Relaxed structures: ZnTiF6

In ZnTiF6, one Ti atom in 6 was replaced by Al, V or Hf. All runs used one cell of 48 atoms, in which the atoms and the lattice relaxed.

ZnTiF6 (P-31c), relaxed in r2SCAN:
{"group": "P-31c", "cell": {"a": 4.964, "c": 9.212}, "sites": [["F", "12i", 0.031, 0.3214, 0.3817], ["Ti", "2b", 0, 0, 0], ["Zn", "2c", "1/3", "2/3", 0.25]]}

ZnTiF6 (P-31c), relaxed in r2SCAN+D3(BJ)-ATM:
{"group": "P-31c", "cell": {"a": 4.926, "c": 9.195}, "sites": [["F", "12i", 0.0259, 0.3212, 0.3814], ["Ti", "2b", 0, 0, 0], ["Zn", "2c", "1/3", "2/3", 0.25]]}

ZnTiF6 (P-31c), relaxed in PBE0:
{"group": "P-31c", "cell": {"a": 5.079, "c": 9.283}, "sites": [["F", "12i", 0.049, 0.3209, 0.3833], ["Ti", "2b", 0, 0, 0], ["Zn", "2c", "1/3", "2/3", 0.25]]}

ZnTiF6 (P-31c), relaxed in HSE06:
{"group": "P-31c", "cell": {"a": 5.082, "c": 9.288}, "sites": [["F", "12i", 0.0492, 0.3208, 0.1166], ["Ti", "2b", 0, 0, 0], ["Zn", "2c", "1/3", "2/3", 0.25]]}

Al substituting for Ti in ZnTiF6 (P-31c), 1 in 6, spin-polarized, relaxed in r2SCAN:
{"group": "R-3", "cell": {"a": 8.519, "c": 27.427}, "sites": [["Al", "3a", 0, 0, 0], ["F", "18f", 0.0788, 0.8741, 0.46], ["F", "18f", 0.0875, 0.199, 0.9615], ["F", "18f", 0.0876, 0.2065, 0.293], ["F", "18f", 0.0915, 0.8839, 0.7929], ["F", "18f", 0.0927, 0.2056, 0.6278], ["F", "18f", 0.0932, 0.8885, 0.1277], ["Ti", "3b", 0, 0, 0.5], ["Ti", "6c", 0, 0, 0.1685], ["Ti", "6c", 0, 0, 0.3324], ["Zn", "18f", 0.002, 0.6794, 0.0815]]}

Al substituting for Ti in ZnTiF6 (P-31c), 1 in 6, spin-polarized, relaxed in PBEsol:
{"group": "R-3", "cell": {"a": 8.61, "c": 27.454}, "sites": [["Al", "3a", 0, 0, 0], ["F", "18f", 0.0741, 0.8719, 0.4603], ["F", "18f", 0.0832, 0.2041, 0.2931], ["F", "18f", 0.0839, 0.1977, 0.9616], ["F", "18f", 0.0863, 0.8812, 0.7932], ["F", "18f", 0.0875, 0.2034, 0.628], ["F", "18f", 0.0883, 0.8857, 0.1279], ["Ti", "3b", 0, 0, 0.5], ["Ti", "6c", 0, 0, 0.1684], ["Ti", "6c", 0, 0, 0.3324], ["Zn", "18f", 0.0019, 0.6788, 0.0816]]}

Al substituting for Ti in ZnTiF6 (P-31c), 1 in 6, spin-polarized, relaxed in r2SCAN+D3(BJ)-ATM:
{"group": "R-3", "cell": {"a": 8.461, "c": 27.374}, "sites": [["Al", "3a", 0, 0, 0], ["F", "18f", 0.0818, 0.8755, 0.46], ["F", "18f", 0.0902, 0.2001, 0.9615], ["F", "18f", 0.0902, 0.2078, 0.2929], ["F", "18f", 0.0944, 0.8855, 0.7928], ["F", "18f", 0.0956, 0.2068, 0.6276], ["F", "18f", 0.0961, 0.89, 0.1277], ["Ti", "3b", 0, 0, 0.5], ["Ti", "6c", 0, 0, 0.1685], ["Ti", "6c", 0, 0, 0.3325], ["Zn", "18f", 0.002, 0.6795, 0.0815]]}

Al substituting for Ti in ZnTiF6 (P-31c), 1 in 6, spin-polarized, relaxed in PBE0:
{"group": "R-3", "cell": {"a": 8.753, "c": 27.75}, "sites": [["Al", "3a", 0, 0, 0], ["F", "18f", 0.0703, 0.8792, 0.9624], ["F", "18f", 0.0724, 0.1982, 0.4609], ["F", "18f", 0.0742, 0.8755, 0.2942], ["F", "18f", 0.0772, 0.8784, 0.6279], ["F", "18f", 0.0773, 0.1981, 0.128], ["F", "18f", 0.0774, 0.1995, 0.7939], ["Ti", "3b", 0, 0, 0.5], ["Ti", "6c", 0, 0, 0.1675], ["Ti", "6c", 0, 0, 0.3331], ["Zn", "18f", 0.001, 0.329, 0.0827]]}

Al substituting for Ti in ZnTiF6 (P-31c), 1 in 6, spin-polarized, relaxed in HSE06:
{"group": "R-3", "cell": {"a": 8.757, "c": 27.76}, "sites": [["Al", "3a", 0, 0, 0], ["F", "18f", 0.0705, 0.1911, 0.9624], ["F", "18f", 0.0721, 0.874, 0.4609], ["F", "18f", 0.0741, 0.1986, 0.2942], ["F", "18f", 0.0772, 0.1988, 0.628], ["F", "18f", 0.0773, 0.8779, 0.7939], ["F", "18f", 0.0773, 0.8793, 0.128], ["Ti", "3b", 0, 0, 0.5], ["Ti", "6c", 0, 0, 0.1675], ["Ti", "6c", 0, 0, 0.3331], ["Zn", "18f", 0.0011, 0.6723, 0.0826]]}

V substituting for Ti in ZnTiF6 (P-31c), 1 in 6, spin-polarized, relaxed in r2SCAN:
{"group": "R-3", "cell": {"a": 8.58, "c": 27.602}, "sites": [["F", "18f", 0.0858, 0.2044, 0.2938], ["F", "18f", 0.0858, 0.8816, 0.4605], ["F", "18f", 0.0873, 0.2014, 0.9609], ["F", "18f", 0.0877, 0.8837, 0.1273], ["F", "18f", 0.0877, 0.2046, 0.6274], ["F", "18f", 0.0878, 0.8831, 0.7936], ["Ti", "3b", 0, 0, 0.5], ["Ti", "6c", 0, 0, 0.1671], ["Ti", "6c", 0, 0, 0.3333], ["V", "3a", 0, 0, 0], ["Zn", "18f", 0.0005, 0.669, 0.0831]]}

V substituting for Ti in ZnTiF6 (P-31c), 1 in 6, spin-polarized, relaxed in PBEsol:
{"group": "R-3", "cell": {"a": 8.677, "c": 27.621}, "sites": [["F", "18f", 0.08, 0.8783, 0.294], ["F", "18f", 0.0801, 0.2016, 0.4607], ["F", "18f", 0.0821, 0.88, 0.6276], ["F", "18f", 0.0821, 0.2014, 0.1275], ["F", "18f", 0.0823, 0.2022, 0.7938], ["F", "18f", 0.0824, 0.8836, 0.961], ["Ti", "3b", 0, 0, 0.5], ["Ti", "6c", 0, 0, 0.1671], ["Ti", "6c", 0, 0, 0.3332], ["V", "3a", 0, 0, 0], ["Zn", "18f", 0.0006, 0.3314, 0.0831]]}

V substituting for Ti in ZnTiF6 (P-31c), 1 in 6, spin-polarized, relaxed in r2SCAN+D3(BJ)-ATM:
{"group": "R-3", "cell": {"a": 8.516, "c": 27.548}, "sites": [["F", "18f", 0.0891, 0.2057, 0.4604], ["F", "18f", 0.0891, 0.8832, 0.2937], ["F", "18f", 0.0904, 0.8876, 0.9608], ["F", "18f", 0.0909, 0.2055, 0.1272], ["F", "18f", 0.0911, 0.2063, 0.7935], ["F", "18f", 0.0911, 0.8849, 0.6273], ["Ti", "3b", 0, 0, 0.5], ["Ti", "6c", 0, 0, 0.1671], ["Ti", "6c", 0, 0, 0.3333], ["V", "3a", 0, 0, 0], ["Zn", "18f", 0.0006, 0.3315, 0.0831]]}

Hf substituting for Ti in ZnTiF6 (P-31c), 1 in 6, relaxed in r2SCAN:
{"group": "R-3", "cell": {"a": 8.644, "c": 27.824}, "sites": [["F", "18f", 0.0823, 0.2015, 0.7947], ["F", "18f", 0.0826, 0.88, 0.627], ["F", "18f", 0.0833, 0.2039, 0.1271], ["F", "18f", 0.0885, 0.8857, 0.2942], ["F", "18f", 0.0886, 0.2031, 0.4608], ["F", "18f", 0.0932, 0.8768, 0.9581], ["Hf", "3a", 0, 0, 0], ["Ti", "3b", 0, 0, 0.5], ["Ti", "6c", 0, 0, 0.1656], ["Ti", "6c", 0, 0, 0.3334], ["Zn", "18f", 0.0013, 0.6611, 0.9159]]}

Hf substituting for Ti in ZnTiF6 (P-31c), 1 in 6, relaxed in PBEsol:
{"group": "R-3", "cell": {"a": 8.748, "c": 27.839}, "sites": [["F", "18f", 0.0761, 0.1987, 0.7948], ["F", "18f", 0.0768, 0.877, 0.6272], ["F", "18f", 0.0773, 0.2009, 0.1273], ["F", "18f", 0.0823, 0.2004, 0.461], ["F", "18f", 0.0827, 0.8826, 0.2944], ["F", "18f", 0.0876, 0.8738, 0.9583], ["Hf", "3a", 0, 0, 0], ["Ti", "3b", 0, 0, 0.5], ["Ti", "6c", 0, 0, 0.1656], ["Ti", "6c", 0, 0, 0.3335], ["Zn", "18f", 0.0013, 0.6613, 0.9159]]}

Hf substituting for Ti in ZnTiF6 (P-31c), 1 in 6, relaxed in r2SCAN+D3(BJ)-ATM:
{"group": "R-3", "cell": {"a": 8.578, "c": 27.774}, "sites": [["F", "18f", 0.0858, 0.2031, 0.7946], ["F", "18f", 0.0858, 0.8817, 0.627], ["F", "18f", 0.0866, 0.2056, 0.127], ["F", "18f", 0.0916, 0.8874, 0.2941], ["F", "18f", 0.0922, 0.2046, 0.4607], ["F", "18f", 0.0964, 0.8785, 0.9579], ["Hf", "3a", 0, 0, 0], ["Ti", "3b", 0, 0, 0.5], ["Ti", "6c", 0, 0, 0.1656], ["Ti", "6c", 0, 0, 0.3334], ["Zn", "18f", 0.0013, 0.661, 0.9158]]}

Hf substituting for Ti in ZnTiF6 (P-31c), 1 in 6, relaxed in PBE0:
{"group": "R-3", "cell": {"a": 8.85, "c": 28.038}, "sites": [["F", "18f", 0.0695, 0.1949, 0.795], ["F", "18f", 0.0707, 0.8747, 0.6275], ["F", "18f", 0.0709, 0.1971, 0.1278], ["F", "18f", 0.0754, 0.1966, 0.4614], ["F", "18f", 0.0768, 0.8803, 0.2948], ["F", "18f", 0.0811, 0.8704, 0.9585], ["Hf", "3a", 0, 0, 0], ["Ti", "3b", 0, 0, 0.5], ["Ti", "6c", 0, 0, 0.1657], ["Ti", "6c", 0, 0, 0.3335], ["Zn", "18f", 0.0015, 0.6612, 0.9159]]}

Hf substituting for Ti in ZnTiF6 (P-31c), 1 in 6, relaxed in HSE06:
{"group": "R-3", "cell": {"a": 8.857, "c": 28.052}, "sites": [["F", "18f", 0.0693, 0.1948, 0.795], ["F", "18f", 0.0706, 0.8747, 0.6275], ["F", "18f", 0.0707, 0.1969, 0.1279], ["F", "18f", 0.0752, 0.1965, 0.4614], ["F", "18f", 0.0766, 0.8803, 0.2948], ["F", "18f", 0.0808, 0.8703, 0.9586], ["Hf", "3a", 0, 0, 0], ["Ti", "3b", 0, 0, 0.5], ["Ti", "6c", 0, 0, 0.1657], ["Ti", "6c", 0, 0, 0.3335], ["Zn", "18f", 0.0015, 0.6613, 0.9159]]}
